Computed properties of GeSn6C7 (R3m)

This crystal was modelled from GeSi6C7 (R3m; itself made from Si by substitution) by replacing Si by Sn.

VASP relaxed the cell in rev-vdW-DF2, with PBE PAW potentials (C, Ge_d, Sn_d), a 520 eV cutoff, Gaussian smearing of 0.1 eV.

Computing times, on virtual CPUs of a shared server
Method | k-points | One run
rev-vdW-DF2 (VASP) | 12×12×12 | 4.8 min on 16 CPUs
One run is the wall time to compute the 14-atom cell from scratch, at fixed geometry with those k-points, plus any analysis of its bands, orbitals and charges, which differs between methods.

A machine-learned potential finds that this structure, once disturbed, distorts and gains at least 189 meV per atom. The density of states is a broadened average over interpolated bands, and can be 20% or more from the value at the Fermi level itself. The formation energy's elemental references include diamond-cubic C.

Formation energy (eV/atom): rev-vdW-DF2 gives 0.997
Volume per atom (Å³): rev-vdW-DF2 gives 15.87
Density of states within 0.4 eV of E_F (states/eV per atom): rev-vdW-DF2 gives 0.23

It has no band gap in rev-vdW-DF2, and the states at the Fermi level are mainly Sn p and C p.

In rev-vdW-DF2 it is unstable against its elements.

The crystal is trigonal (R3m). Its primitive cell in POSCAR format:
GeSn6C7
1.0
-3.1462 0 0
1.5731 -2.7247 0
1.5731 0.9082 25.9212
C Sn Ge
7 6 1
Direct
0.275 0.6375 0.9126
0.4934 0.2467 0.7401
0.1082 0.5541 0.6623
0.4556 0.2278 0.6834
0.2276 0.1138 0.3414
0.5726 0.7863 0.3589
0.3126 0.6563 0.9689
0.8531 0.9266 0.7797
0.6317 0.8158 0.4475
0.0501 0.525 0.5751
0.7536 0.3768 0.1304
0.1685 0.0842 0.2527
0.6764 0.3382 0.0146
0.9215 0.9608 0.8823